Relaxed structures: CsNa2SbSe4

In CsNa2SbSe4, every Sb atom was replaced by As or Bi. Each began in the structure of CsNa2SbSe4, and the atoms and the lattice relaxed within its symmetry.

CsNa2SbSe4 (I-42m), relaxed in PBEsol (VASP):
{"group": "I-42m", "cell": {"a": 7.661, "c": 8.969}, "sites": [["Cs", "2a", 0, 0, 0], ["Na", "4d", 0, 0.5, 0.25], ["Sb", "2b", 0, 0, 0.5], ["Se", "8i", 0.1906, 0.1906, 0.344]]}

CsNa2SbSe4 (I-42m), relaxed in LDA (GPAW):
{"group": "I-42m", "cell": {"a": 7.537, "c": 8.74}, "sites": [["Cs", "2a", 0, 0, 0], ["Na", "4d", 0, 0.5, 0.25], ["Sb", "2b", 0, 0, 0.5], ["Se", "8i", 0.1927, 0.1927, 0.3424]]}

CsNa2SbSe4 (I-42m), relaxed in SCAN+rVV10 (VASP):
{"group": "I-42m", "cell": {"a": 7.643, "c": 9.006}, "sites": [["Cs", "2a", 0, 0, 0], ["Na", "4d", 0, 0.5, 0.25], ["Sb", "2b", 0, 0, 0.5], ["Se", "8i", 0.1911, 0.1911, 0.3452]]}

CsNa2SbSe4 (I-42m), relaxed in vdW-DF-cx (SIESTA):
{"group": "I-42m", "cell": {"a": 7.73, "c": 8.843}, "sites": [["Cs", "2a", 0, 0, 0], ["Na", "4d", 0, 0.5, 0.25], ["Sb", "2b", 0, 0, 0.5], ["Se", "8i", 0.1937, 0.1937, 0.3432]]}

CsNa2AsSe4 (I-42m), relaxed in SCAN+rVV10 (VASP):
{"group": "I-42m", "cell": {"a": 7.518, "c": 8.865}, "sites": [["As", "2b", 0, 0, 0.5], ["Cs", "2a", 0, 0, 0], ["Na", "4d", 0, 0.5, 0.25], ["Se", "8i", 0.182, 0.182, 0.3541]]}

CsNa2BiSe4 (I-42m), relaxed in LDA (GPAW):
{"group": "I-42m", "cell": {"a": 7.6, "c": 8.786}, "sites": [["Bi", "2b", 0, 0, 0.5], ["Cs", "2a", 0, 0, 0], ["Na", "4d", 0, 0.5, 0.25], ["Se", "8i", 0.1982, 0.1982, 0.3359]]}

CsNa2BiSe4 (I-42m), relaxed in r2SCAN (GPAW):
{"group": "I-42m", "cell": {"a": 7.767, "c": 9.247}, "sites": [["Bi", "2b", 0, 0, 0.5], ["Cs", "2a", 0, 0, 0], ["Na", "4d", 0, 0.5, 0.25], ["Se", "8i", 0.194, 0.194, 0.3412]]}

CsNa2BiSe4 (I-42m), relaxed in SCAN+rVV10 (VASP):
{"group": "I-42m", "cell": {"a": 7.717, "c": 9.023}, "sites": [["Bi", "2b", 0, 0, 0.5], ["Cs", "2a", 0, 0, 0], ["Na", "4d", 0, 0.5, 0.25], ["Se", "8i", 0.1964, 0.1964, 0.3383]]}

CsNa2BiSe4 (I-42m), relaxed in HSE06 (VASP):
{"group": "I-42m", "cell": {"a": 7.757, "c": 9.384}, "sites": [["Bi", "2b", 0, 0, 0.5], ["Cs", "2a", 0, 0, 0], ["Na", "4d", 0, 0.5, 0.25], ["Se", "8i", 0.1925, 0.1925, 0.3428]]}

CsNa2BiSe4 (I-42m), relaxed in vdW-DF-cx (SIESTA):
{"group": "I-42m", "cell": {"a": 7.797, "c": 8.888}, "sites": [["Bi", "2b", 0, 0, 0.5], ["Cs", "2a", 0, 0, 0], ["Na", "4d", 0, 0.5, 0.25], ["Se", "8i", 0.1994, 0.1994, 0.3366]]}

CsNa2AsSe4 (I-42m), held on the lattice of CsNa2SbSe4, relaxed in PBEsol (VASP):
{"group": "I-42m", "cell": {"a": 7.661, "c": 8.969}, "sites": [["As", "2b", 0, 0, 0.5], ["Cs", "2a", 0, 0, 0], ["Na", "4d", 0, 0.5, 0.25], ["Se", "8i", 0.1791, 0.1791, 0.3537]]}

CsNa2AsSe4 (I-42m), held on the lattice of CsNa2SbSe4, relaxed in LDA (GPAW):
{"group": "I-42m", "cell": {"a": 7.537, "c": 8.74}, "sites": [["As", "2b", 0, 0, 0.5], ["Cs", "2a", 0, 0, 0], ["Na", "4d", 0, 0.5, 0.25], ["Se", "8i", 0.1815, 0.1815, 0.352]]}

CsNa2AsSe4 (I-42m), held on the lattice of CsNa2SbSe4, relaxed in r2SCAN (GPAW):
{"group": "I-42m", "cell": {"a": 7.693, "c": 9.169}, "sites": [["As", "2b", 0, 0, 0.5], ["Cs", "2a", 0, 0, 0], ["Na", "4d", 0, 0.5, 0.25], ["Se", "8i", 0.1772, 0.1772, 0.3566]]}

CsNa2AsSe4 (I-42m), held on the lattice of CsNa2SbSe4, relaxed in SCAN+rVV10 (VASP):
{"group": "I-42m", "cell": {"a": 7.642, "c": 9.002}, "sites": [["As", "2b", 0, 0, 0.5], ["Cs", "2a", 0, 0, 0], ["Na", "4d", 0, 0.5, 0.25], ["Se", "8i", 0.1793, 0.1793, 0.3549]]}

CsNa2AsSe4 (I-42m), held on the lattice of CsNa2SbSe4, relaxed in HSE06 (VASP):
{"group": "I-42m", "cell": {"a": 7.689, "c": 9.302}, "sites": [["As", "2b", 0, 0, 0.5], ["Cs", "2a", 0, 0, 0], ["Na", "4d", 0, 0.5, 0.25], ["Se", "8i", 0.1759, 0.1759, 0.3578]]}
